BeCdSnPbP4 (I-4)

This crystal was derived from BeCdSn2P4 (I-4) by replacing 50% of the Sn by Si in an ordered pattern, then replacing Si by Pb.

How was it computed?
VASP relaxed the cell in HSE06, with PBE PAW potentials (Be, P, Cd, Sn_d, Pb_d), a 500 eV cutoff, Gaussian smearing of 0.02 eV, 25% exact exchange screened at 0.2 1/Å, and energies, forces and stresses corrected to twice the k-points along each axis by r2SCAN's change. A copy was also relaxed with r2SCAN (VASP) and the machine-learned potential MACE-MPA-0.

Computing times, on virtual CPUs of a shared Intel Xeon server
Method | k-points | One run
HSE06 (VASP) | 3×3×3 | 7.5 min on 6 CPUs
r2SCAN (VASP) | 7×7×7 | 4.6 min on 4 CPUs
TASK (VASP) | 7×7×7 | 20 min on 2 CPUs
MACE-MPA-0 | n/a | under 1 s on 1 CPU
One run is the wall time to compute the 8-atom cell from scratch, at fixed geometry with those k-points, plus any analysis of its bands, orbitals and charges, which differs between methods. Semilocal runs correct the energies, forces and stresses of HSE06 (VASP) for a coarse k-mesh, and a single run's time leaves them out.

Spin-orbit coupling is left out of the properties listed below, though the crystal holds Pb. The formation energy's elemental references include orthorhombic P. The HSE06 k-mesh is coarse, which can put its gap about 0.05 eV off.

Where are the atoms?
The crystal is tetragonal, I-4 (No. 82), with a = 5.676 Å, c = 11.401 Å. Its sites are Be 2a (0, 0, 0); P 8g (0.215, 0.222, 0.1167); Cd 2d (1/2, 0, 1/4); Pb 2b (0, 0, 1/2); Sn 2c (0, 1/2, 1/4). Be has 4 P at 2.20 Å; Cd has 4 P at 2.55 Å; Sn has 4 P at 2.51 Å.

What does the calculation predict?
Method | Band gap (eV) | Formation energy (eV/atom) | Volume per atom (Å³) | Bulk modulus (GPa)
HSE06 | 0.75 | −0.091 | 22.95 | n/a
r2SCAN | 0.29 | −0.120 | 23.15 | n/a
MACE-MPA-0 | n/a | −0.048 | 23.54 | 66

In HSE06 the gap is indirect; the valence edge is mainly P p.

What is known of its stability?
At 0 K, MACE-MPA-0 finds no imaginary vibration in a supercell of 64 atoms.